Ba4ClF7 (Pm)

This crystal was derived from CaF2 (Pnma) by replacing 12.5% of the F by Cl in an ordered pattern, then replacing Ca by Ba.

Structure relaxed by r2SCAN in our DFT code. Relaxed separately: the hybrid HSE06 (VASP), PBEsol (our DFT code) and the machine-learned potential PET-MAD-S 1.6.

Computing times, on virtual CPUs of a shared AMD EPYC server
Method | k-points | One run
r2SCAN (our DFT code) | 4×7×3 | 87 s on 1 CPU
PBEsol (our DFT code) | 4×7×3 | 69 s on 1 CPU
r2SCAN+D3(BJ) (our DFT code) | 4×7×3 | 44 s on 1 CPU
mBEEF (VASP) | 4×7×3 | not given
DD-PBE0 (VASP) | 2×4×2 | not given
HSE06 (VASP) | 3×4×2 | not given
PET-MAD-S 1.6 | n/a | under 1 s on 1 CPU
One run is the wall time to compute the 12-atom cell from scratch, at fixed geometry with those k-points, plus any analysis of its bands, orbitals and charges, which differs between methods. One run of DD-PBE0 (VASP) leaves out the run for its permittivity. Semilocal runs correct the energies, forces and stresses of HSE06 (VASP) for a coarse k-mesh, and a single run's time leaves them out.

The HSE06 k-mesh is coarse, which can put its gap about 0.05 eV off.

Band gap (eV): r2SCAN gives 6.72, HSE06 gives 7.48, PBEsol gives 6.02
Formation energy (eV/atom): r2SCAN gives −3.941, HSE06 gives −3.810, PBEsol gives −3.662, PET-MAD-S 1.6 gives −3.981
Volume per atom (Å³): r2SCAN gives 20.60, HSE06 gives 21.07, PBEsol gives 20.19, PET-MAD-S 1.6 gives 20.56
Mean static permittivity: r2SCAN gives 11.9, PBEsol gives 12.0
Bulk modulus (GPa): PBEsol gives 29, PET-MAD-S 1.6 gives 34
Harmonic-mean electron mass (m_e): r2SCAN gives 0.524, HSE06 gives 0.501, PBEsol gives 0.493

In r2SCAN the gap is nearly direct; the valence edge is mainly Cl p. The hybrid DD-PBE0 in the program VASP disagrees on the band gap, giving 9.73 eV.

At 0 K, r2SCAN finds no imaginary vibration at the zone centre.

The crystal is monoclinic (Pm). Its primitive cell in extended XYZ format, in Å:
12
Lattice="6.9138 0 -0.0012 0 4.2132 0 0.0175 0 8.4866" pbc="T T T"
Cl 6.021 1.053 7.628
F 1.099 3.16 0.796
F 4.243 3.16 3.565
F 2.437 1.053 4.955
F 6.69 1.053 2.646
F 6.698 3.16 4.956
F 3.563 3.16 7.593
F 3.495 1.053 1.612
Ba 5.141 1.053 4.784
Ba 1.695 3.16 3.337
Ba 5.286 3.16 1.191
Ba 2.134 1.053 7.847